Computed properties of In4SeS4 (C2/m)

This crystal was derived from Sc4SeS4 (C2/m) by replacing Sc by In.

Method
We optimised the atoms and lattice with plane-wave r2SCAN in VASP, keeping the symmetry. For comparison we relaxed it with PBEsol (VASP) and the machine-learned potential PET-MAD-S 1.6.

Computing times, on virtual CPUs of a shared AMD EPYC server
Method | k-points | One run
r2SCAN (VASP) | 9×9×9 | 3.5 min on 16 CPUs
PBEsol (VASP) | 9×9×9 | 2.5 min on 12 CPUs
PET-MAD-S 1.6 | n/a | under 1 s on 1 CPU
One run is the wall time to compute the 9-atom cell from scratch, at fixed geometry with those k-points, plus any analysis of its bands, orbitals and charges, which differs between methods.

The formation energy's elemental references include the S8 molecule. The density of states is a broadened average over interpolated bands, and can be 20% or more from the value at the Fermi level itself.

Structure
data_In4SeS4
_symmetry_space_group_name_H-M 'C2/m'
_symmetry_Int_Tables_number 12
_cell_length_a 13.109
_cell_length_b 3.859
_cell_length_c 9.584
_cell_angle_alpha 90
_cell_angle_beta 119.22
_cell_angle_gamma 90
loop_
_atom_site_label
_atom_site_fract_x
_atom_site_fract_y
_atom_site_fract_z
S1 0.7969 0 0.1961
S2 0.389 0 0.6041
In1 0.2055 0 0.3146
In2 0.398 0 0.1144
Se1 0 0 0

Properties
Method | Formation energy (eV/atom) | Volume per atom (Å³) | Bulk modulus (GPa) | Density of states at E_F (states/eV per atom)
r2SCAN | −0.646 | 23.51 | n/a | 0.24
PBEsol | −0.515 | 22.97 | n/a | 0.25
PET-MAD-S 1.6 | −0.669 | 23.47 | 52 | n/a

It has no band gap in r2SCAN, and the states at the Fermi level are mainly In s and S p.

Stability
At 0 K, PET-MAD-S 1.6 finds no imaginary vibration in a supercell of 36 atoms.